Relaxed structures: Zr3Te

The outermost plane of Te on both faces of a (110) film of Zr3Te was replaced by S or Se. The film has 16 atoms in its cell. They relaxed, at the in-plane lattice that an earlier step gave it.

A (110) film of Zr3Te, about 10 Å thick, relaxed in PBEsol:
16
Lattice="6.3316 0 0 0 5.232 0 0 0 20.8481" pbc="T T F"
Te 3.166 2.616 6.254
Zr 0 2.616 6.597
Zr 1.551 0 6.661
Zr 4.781 0 6.661
Zr 1.661 2.616 9.061
Zr 4.671 2.616 9.061
Zr 0 0 9.184
Te 3.166 0 9.168
Zr 0 2.616 11.664
Te 3.166 2.616 11.68
Zr 1.661 0 11.787
Zr 4.671 0 11.787
Zr 1.551 2.616 14.187
Zr 4.781 2.616 14.187
Zr 0 0 14.252
Te 3.166 0 14.594

A (110) film of Zr3Te, about 10 Å thick, with S for the outermost Te, relaxed in PBEsol:
16
Lattice="6.3316 0 0 0 5.232 0 0 0 21.3365" pbc="T T F"
Zr 1.59 0 6.933
Zr 4.742 0 6.933
Zr 0 2.616 6.881
S 3.166 2.616 6.924
Zr 1.688 2.616 9.268
Zr 4.643 2.616 9.268
Zr 0 0 9.431
Te 3.166 0 9.452
Zr 0 2.616 11.906
Te 3.166 2.616 11.885
Zr 1.688 0 12.069
Zr 4.643 0 12.069
S 3.166 0 14.413
Zr 1.59 2.616 14.404
Zr 4.742 2.616 14.404
Zr 0 0 14.455

A (110) film of Zr3Te, about 10 Å thick, with Se for the outermost Te, relaxed in PBEsol:
16
Lattice="6.3316 0 0 0 5.232 0 0 0 21.3365" pbc="T T F"
Se 3.166 2.616 6.756
Zr 1.569 0 6.914
Zr 4.763 0 6.914
Zr 0 2.616 6.873
Zr 1.679 2.616 9.292
Zr 4.653 2.616 9.292
Zr 0 0 9.426
Te 3.166 0 9.431
Zr 0 2.616 11.91
Te 3.166 2.616 11.905
Zr 1.679 0 12.044
Zr 4.653 0 12.044
Zr 1.569 2.616 14.422
Zr 4.763 2.616 14.422
Zr 0 0 14.463
Se 3.166 0 14.58
